Crystal record: HfTiNbVN4 (P2/m)

This crystal was derived from HfTiNb2N4 (P2/m; itself made from HfN by substitution) by making a 1 + 1 superlattice of Nb and Ta (010) planes ({11-20} on the underlying hexagonal axes), then replacing Ta by V.

How was it computed?
PBEsol: plane-wave DFT (VASP), gave the structure
PET-OMat-S: machine-learned potential, relaxed for itself

Computing times, on virtual CPUs of a shared server
Method | k-points | One run
PBEsol (VASP) | 12×7×7 | 4 min on 6 CPUs
r2SCAN (VASP) | 12×7×7 | 8.5 min on 6 CPUs
PET-OMat-S | n/a | under 1 s on 1 CPU
One run is the wall time to compute the 8-atom cell from scratch, at fixed geometry with those k-points, plus any analysis of its bands, orbitals and charges, which differs between methods.

A machine-learned potential finds that this structure, once disturbed, distorts and gains at least 10 meV per atom. The density of states is a broadened average over interpolated bands, and can be 20% or more from the value at the Fermi level itself. The spins were started parallel, and another order may lie lower.

Where are the atoms?
The crystal is monoclinic, P2/m (No. 10), with a = 5.268 Å, b = 3.053 Å, c = 5.285 Å, β = 109.3°. Its sites are N 2m (0.250, 0, 0.750), 2n (0.249, 1/2, 0.250); Ti 1g (1/2, 0, 1/2); V 1a (0, 0, 0); Nb 1f (0, 1/2, 1/2); Hf 1e (1/2, 1/2, 0).

What is known of its stability?
At 0 K, PET-OMat-S finds it unstable, with imaginary vibration at the zone centre (down to 166i cm⁻¹).

What does the calculation predict?
Property | PBEsol | PET-OMat-S
Formation energy (eV/atom) | −1.562 | −1.367
Spin moment per atom (μB) | 0.05 | n/a
Volume per atom (Å³) | 10.02 | 10.44
Bulk modulus (GPa) | n/a | 257
Density of states at E_F (states/eV per atom) | 0.47 | n/a

It has no band gap in PBEsol, and the states at the Fermi level are mainly V d and Ti d.